Relaxed structures: SnS2

The amount of Se in SnS2 was varied, by putting it in place of one Sn atom in cells of 54, 24 and 12 atoms. In each cell the atoms and the lattice relaxed.

Se substituting for Sn in SnS2 (P63mc), 5.56% Se, relaxed in HSE06+D3 (VASP) (doubtful: two programs disagree under rVV10):
{"group": "P3m1", "cell": {"a": 10.925, "c": 12.171}, "sites": [["S", "1a", 0, 0, 0.3808], ["S", "1b", "1/3", "2/3", 0.3808], ["S", "1c", "2/3", "1/3", 0.3806], ["S", "3d", 0.1091, 0.2182, 0.8816], ["S", "3d", 0.1106, 0.5553, 0.8806], ["S", "3d", 0.2181, 0.1091, 0.1184], ["S", "3d", 0.2222, 0.4443, 0.6193], ["S", "3d", 0.2223, 0.4446, 0.1187], ["S", "3d", 0.2224, 0.1112, 0.6193], ["S", "3d", 0.4446, 0.2223, 0.8815], ["S", "3d", 0.5553, 0.1105, 0.1196], ["S", "3d", 0.5556, 0.1111, 0.6192], ["S", "6e", 0, 0.3333, 0.3806], ["Se", "1a", 0, 0, 0.9998], ["Sn", "1b", "1/3", "2/3", 0.999], ["Sn", "1c", "2/3", "1/3", 0.0011], ["Sn", "3d", 0.111, 0.5555, 0.5], ["Sn", "3d", 0.1111, 0.2221, 0.5], ["Sn", "3d", 0.4444, 0.2222, 0.4999], ["Sn", "6e", 0.3322, 0, 0]]}

Se substituting for Sn in SnS2 (P63mc), 5.56% Se, relaxed in rVV10 (our DFT code) (doubtful: two programs disagree under rVV10):
{"group": "P3m1", "cell": {"a": 11.199, "c": 11.728}, "sites": [["S", "1a", 0, 0, 0.3731], ["S", "1b", "1/3", "2/3", 0.373], ["S", "1c", "2/3", "1/3", 0.3726], ["S", "3d", 0.11, 0.22, 0.8728], ["S", "3d", 0.1107, 0.5553, 0.8728], ["S", "3d", 0.2197, 0.1099, 0.127], ["S", "3d", 0.2221, 0.4442, 0.6274], ["S", "3d", 0.2223, 0.4446, 0.1269], ["S", "3d", 0.2226, 0.1113, 0.6274], ["S", "3d", 0.4446, 0.2223, 0.8735], ["S", "3d", 0.5553, 0.1107, 0.1276], ["S", "3d", 0.5556, 0.1112, 0.6271], ["S", "6e", 0.0001, 0.3332, 0.3726], ["Se", "1a", 0, 0, 0.9993], ["Sn", "1b", "1/3", "2/3", 0.9993], ["Sn", "1c", "2/3", "1/3", 0.0008], ["Sn", "3d", 0.1109, 0.5555, 0.4999], ["Sn", "3d", 0.111, 0.222, 0.5], ["Sn", "3d", 0.4444, 0.2222, 0.4996], ["Sn", "6e", 0.3323, 0, 0]]}

Se substituting for Sn in SnS2 (P63mc), 5.56% Se, relaxed in r2SCAN+D3(BJ) (our DFT code) (doubtful: two programs disagree under rVV10):
{"group": "P3m1", "cell": {"a": 10.959, "c": 11.92}, "sites": [["S", "1a", 0, 0, 0.3775], ["S", "1b", "1/3", "2/3", 0.3773], ["S", "1c", "2/3", "1/3", 0.3771], ["S", "3d", 0.1098, 0.2197, 0.8775], ["S", "3d", 0.1107, 0.5553, 0.8771], ["S", "3d", 0.2195, 0.1097, 0.1224], ["S", "3d", 0.2221, 0.4443, 0.6229], ["S", "3d", 0.2223, 0.4446, 0.1224], ["S", "3d", 0.2224, 0.1112, 0.6229], ["S", "3d", 0.4446, 0.2223, 0.8779], ["S", "3d", 0.5553, 0.1106, 0.123], ["S", "3d", 0.5556, 0.1112, 0.6227], ["S", "6e", 0, 0.3332, 0.3771], ["Se", "1a", 0, 0, 0.9997], ["Sn", "1b", "1/3", "2/3", 0.9993], ["Sn", "1c", "2/3", "1/3", 0.0009], ["Sn", "3d", 0.111, 0.5555, 0.5], ["Sn", "3d", 0.111, 0.2221, 0.5], ["Sn", "3d", 0.4444, 0.2222, 0.4998], ["Sn", "6e", 0.3323, 0, 0.0001]]}

Se substituting for Sn in SnS2 (P63mc), 12.5% Se, relaxed in HSE06+D3 (VASP) (doubtful: two programs disagree under rVV10):
{"group": "P3m1", "cell": {"a": 7.266, "c": 12.164}, "sites": [["S", "1a", 0, 0, 0.3805], ["S", "1b", "1/3", "2/3", 0.1188], ["S", "1b", "1/3", "2/3", 0.6198], ["S", "1c", "2/3", "1/3", 0.8813], ["S", "3d", 0, 0.5, 0.3803], ["S", "3d", 0.1644, 0.3288, 0.8814], ["S", "3d", 0.3286, 0.1643, 0.1185], ["S", "3d", 0.3335, 0.1668, 0.6197], ["Se", "1a", 0, 0, 0.9999], ["Sn", "1c", "2/3", "1/3", 0.4999], ["Sn", "3d", 0, 0.5, 0], ["Sn", "3d", 0.1666, 0.3331, 0.5]]}

Se substituting for Sn in SnS2 (P63mc), 12.5% Se, relaxed in rVV10 (our DFT code) (doubtful: two programs disagree under rVV10):
{"group": "P3m1", "cell": {"a": 7.453, "c": 11.715}, "sites": [["S", "1a", 0, 0, 0.3728], ["S", "1b", "1/3", "2/3", 0.1271], ["S", "1b", "1/3", "2/3", 0.628], ["S", "1c", "2/3", "1/3", 0.8734], ["S", "3d", 0.0001, 0.5, 0.3724], ["S", "3d", 0.1656, 0.3313, 0.8727], ["S", "3d", 0.3307, 0.1653, 0.1271], ["S", "3d", 0.3337, 0.1669, 0.6276], ["Se", "1a", 0, 0, 0.9993], ["Sn", "1c", "2/3", "1/3", 0.4997], ["Sn", "3d", 0.1665, 0.3329, 0.5], ["Sn", "3d", 0.5, 0.0001, 0.0001]]}

Se substituting for Sn in SnS2 (P63mc), 12.5% Se, relaxed in r2SCAN+D3(BJ) (our DFT code) (doubtful: two programs disagree under rVV10):
{"group": "P3m1", "cell": {"a": 7.293, "c": 11.905}, "sites": [["S", "1a", 0, 0, 0.3771], ["S", "1b", "1/3", "2/3", 0.1225], ["S", "1b", "1/3", "2/3", 0.6234], ["S", "1c", "2/3", "1/3", 0.8777], ["S", "3d", 0.0001, 0.5, 0.3768], ["S", "3d", 0.1654, 0.3308, 0.8773], ["S", "3d", 0.3305, 0.1652, 0.1226], ["S", "3d", 0.3336, 0.1668, 0.6232], ["Se", "1a", 0, 0, 0.9997], ["Sn", "1c", "2/3", "1/3", 0.4999], ["Sn", "3d", 0.1665, 0.333, 0.5], ["Sn", "3d", 0.5, 0, 0]]}

Se substituting for Sn in SnS2 (P63mc), 25% Se, relaxed in HSE06+D3 (VASP):
12
Lattice="3.62 0 0 -1.81 3.135 0 0 0 24.3305" pbc="T T T"
S 0 0 1.381
S 0 2.09 4.572
Sn 1.81 1.045 6.032
S 0 0 7.493
S 1.81 1.045 10.707
Sn 0 2.09 12.167
S 0 0 13.628
S 0 2.09 16.845
Sn 1.81 1.045 18.305
S 0 0 19.766
S 1.81 1.045 22.929
Se 0 2.09 24.321

Se substituting for Sn in SnS2 (P63mc), 25% Se, relaxed in rVV10 (our DFT code):
12
Lattice="3.7182 0 0 -1.8591 3.22 0 0 0 23.3265" pbc="T T T"
S 0 0 1.447
S 0 2.147 4.285
Sn 1.859 1.073 5.782
S 0 0 7.281
S 1.859 1.073 10.168
Sn 0 2.147 11.664
S 0 0 13.164
S 0 2.147 16.052
Sn 1.859 1.073 17.548
S 0 0 19.051
S 1.859 1.073 21.861
Se 0 2.147 23.319

Se substituting for Sn in SnS2 (P63mc), 25% Se, relaxed in r2SCAN+D3(BJ) (our DFT code):
12
Lattice="3.6358 0 0 -1.8179 3.1487 0 0 0 23.7325" pbc="T T T"
S 0 0 1.418
S 0 2.099 4.416
Sn 1.818 1.05 5.886
S 0 0 7.357
S 1.818 1.05 10.398
Sn 0 2.099 11.868
S 0 0 13.338
S 0 2.099 16.382
Sn 1.818 1.05 17.852
S 0 0 19.323
S 1.818 1.05 22.297
Se 0 2.099 23.726

Se substituting for Sn in SnS2 (P63mc), 25% Se, relaxed in rev-vdW-DF2 (VASP):
12
Lattice="3.6598 0 0 -1.8299 3.1695 0 0 0 23.4328" pbc="T T T"
S 0 0 1.432
S 0 2.113 4.307
Sn 1.83 1.057 5.8
S 0 0 7.295
S 1.83 1.057 10.226
Sn 0 2.113 11.719
S 0 0 13.214
S 0 2.113 16.146
Sn 1.83 1.057 17.639
S 0 0 19.136
S 1.83 1.057 21.977
Se 0 2.113 23.423
